Trigonal CrNiO3 from first principles

CrNiO3 was derived from MnNiO3 (R-3) by replacing Mn by Cr.

We optimised the atoms and lattice with plane-wave r2SCAN in our DFT code, keeping the symmetry. For comparison we relaxed it with PBEsol (our DFT code).

Computing times, on virtual CPUs of a shared AMD EPYC server
Method | k-points | One run
r2SCAN (our DFT code) | 8×8×8 | 98 s on 1 CPU
PBEsol (our DFT code) | 8×8×8 | 55 s on 1 CPU
MS1 (VASP) | 8×8×8 | not given
r2SCAN (our DFT code, second run) | 8×8×8 | 64 s on 1 CPU
HSE06 (our DFT code) | 8×8×8 | 52 s on 12 CPUs
PBEsol+DMFT (w2dynamics) | 8×8×8 | not given
One run is the wall time to compute the 10-atom cell from scratch, at fixed geometry with those k-points, plus any analysis of its bands, orbitals and charges, which differs between methods. DMFT's k-points and times are for primitive cells, which can have fewer atoms, and one run covers its bands and all the iterations of its loop.

r2SCAN tends to overstate a metal's moments. r2SCAN often misses the gap of magnetic compounds like this one. The density of states is a broadened average over interpolated bands, and can be 20% or more from the value at the Fermi level itself. Bulk CrNiO3 was computed with one antiparallel order, which can lower its symmetry. At its relaxed geometry under PBEsol, the parallel order ends within 15 meV per magnetic atom, so the true order is left open.

Property | Method and value
Formation energy (eV/atom) | r2SCAN gives −1.758, PBEsol gives −1.471
Volume per atom (Å³) | r2SCAN gives 9.38, PBEsol gives 9.14
Bulk modulus (GPa) | PBEsol gives 216
Density of states at E_F (states/eV per atom) | r2SCAN gives 0.36, PBEsol gives 0.56

It has no band gap in r2SCAN, and the states at the Fermi level are mainly Cr d and Ni d. The machine-learned potential CHGNet 0.3.0 disagrees on the bulk modulus, giving 129 GPa. MS1 typically makes a semiconductor's gap 0.6 eV too narrow. MS1 in the program VASP disagrees on the band gap, giving 0.36 eV. Dynamical mean-field theory (PBEsol+DMFT in w2dynamics; U = 5.7 eV and J = 0.7 eV on Cr d; U = 8.9 eV and J = 0.93 eV on Ni d; a static U of 8 eV on O p) describes the paramagnet at 600 K. Such results depend on U and J, and some true Mott insulators stay metals. The paramagnet is a metal whose carriers scatter off the localised d electrons of Ni, so no mass enhancement is given. It has unscreened d moments of up to 2.0 μB.

A sample of this composition has been made, with a cell that fits R-3c (quoted by Lee et al., 2011).

At 0 K, r2SCAN finds no imaginary vibration at the zone centre, though the hybrid HSE06 in our DFT code finds it unstable, with imaginary vibration at the zone centre (down to 144i cm⁻¹).

data_CrNiO3
_symmetry_space_group_name_H-M 'R-3'
_symmetry_Int_Tables_number 148
_cell_length_a 4.888
_cell_length_b 4.888
_cell_length_c 13.603
_cell_angle_alpha 90
_cell_angle_beta 90
_cell_angle_gamma 120
loop_
_atom_site_label
_atom_site_fract_x
_atom_site_fract_y
_atom_site_fract_z
O1 0.0141 0.3182 0.2544
Cr1 0 0 0.3479
Ni1 0 0 0.146